Computed properties of TaMo3C4 (Cmmm)

TaMo3C4 was derived from TaNb3N4 (Cmmm; itself made from NbN by substitution) by replacing N by C, then replacing Nb by Mo.

PBE: plane-wave DFT (VASP), gave the structure
PET-OMAD-S: machine-learned potential, relaxed for itself

Computing times, on virtual CPUs of a shared server
Method | k-points | One run
PBE (VASP) | 8×8×12 | 3.8 min on 1 CPU
TPSS (VASP) | 8×8×12 | 8.7 min on 4 CPUs
PET-OMAD-S | n/a | under 1 s on 1 CPU
One run is the wall time to compute the 8-atom cell from scratch, at fixed geometry with those k-points, plus any analysis of its bands, orbitals and charges, which differs between methods.

A machine-learned potential finds that this structure, once disturbed, distorts and gains at least 23 meV per atom. The density of states is a broadened average over interpolated bands, and can be 20% or more from the value at the Fermi level itself. The formation energy's elemental references include diamond-cubic C.

The crystal is orthorhombic (Cmmm). Its primitive cell in POSCAR format:
TaMo3C4
1.0
3.1013 -4.4015 0
3.1013 4.4015 0
0 0 3.1161
C Mo Ta
4 3 1
Direct
0.7491 0.2509 0
0.7491 0.7491 0.5
0.2509 0.7491 0
0.2509 0.2509 0.5
0.5 0.5 0
0.5 0 0.5
0 0.5 0.5
0 0 0

Method | Formation energy (eV/atom) | Volume per atom (Å³) | Bulk modulus (GPa) | Density of states at E_F (states/eV per atom)
PBE | −0.076 | 10.63 | n/a | 0.55
PET-OMAD-S | −0.106 | 10.37 | 324 | n/a

It has no band gap in PBE, and the states at the Fermi level are mainly Mo d.

At 0 K, PET-OMAD-S finds it unstable, with imaginary vibration at the zone centre (down to 182i cm⁻¹).